Crystal record: Ti4Ir5Ni (P4/mmm)

Ti4Ir5Ni was built from Ti4Co5Pt (P4/mmm; itself made from Ti4Co5Ni by substitution) by replacing Pt by Ni, then replacing Co by Ir.

How was it computed?
Structure relaxed by PBE in the program VASP. Also run on that structure: r2SCAN+rVV10 (VASP). Relaxed separately: the machine-learned potential MACE-MPA-0.

Computing times, on virtual CPUs of a shared server
Method | k-points | One run
PBE (VASP) | 10×10×2 | 3.6 min on 12 CPUs
r2SCAN+rVV10 (VASP) | 10×10×2 | 12 min on 12 CPUs
MACE-MPA-0 | n/a | under 1 s on 1 CPU
One run is the wall time to compute the 10-atom cell from scratch, at fixed geometry with those k-points, plus any analysis of its bands, orbitals and charges, which differs between methods.

A machine-learned potential finds that this structure, once disturbed, distorts and gains at least 38 meV per atom. The density of states is a broadened average over interpolated bands, and can be 20% or more from the value at the Fermi level itself. The spins were started parallel, and another order may lie lower.

What does the calculation predict?
Method | Formation energy (eV/atom) | Spin moment per atom (μB) | Volume per atom (Å³) | Density of states at E_F (states/eV per atom)
PBE | −0.702 | 0.02 | 14.69 | 0.92
MACE-MPA-0 | −0.688 | n/a | 14.66 | n/a
r2SCAN+rVV10 | n/a | 0.04 | n/a | 0.80

It has no band gap in PBE, and the states at the Fermi level are mainly Ir d and Ti d.

What is known of its stability?
At 0 K, MACE-MPA-0 finds it unstable against strain.

Where are the atoms?
data_Ti4Ir5Ni
_symmetry_space_group_name_H-M 'P4/mmm'
_symmetry_Int_Tables_number 123
_cell_length_a 3.186
_cell_length_b 3.186
_cell_length_c 14.466
_cell_angle_alpha 90
_cell_angle_beta 90
_cell_angle_gamma 90
loop_
_atom_site_label
_atom_site_fract_x
_atom_site_fract_y
_atom_site_fract_z
Ti1 0.5 0.5 0.1827
Ti2 0.5 0.5 0.3951
Ir1 0 0 0.0938
Ir2 0 0 0.2951
Ir3 0 0 0.5
Ni1 0.5 0.5 0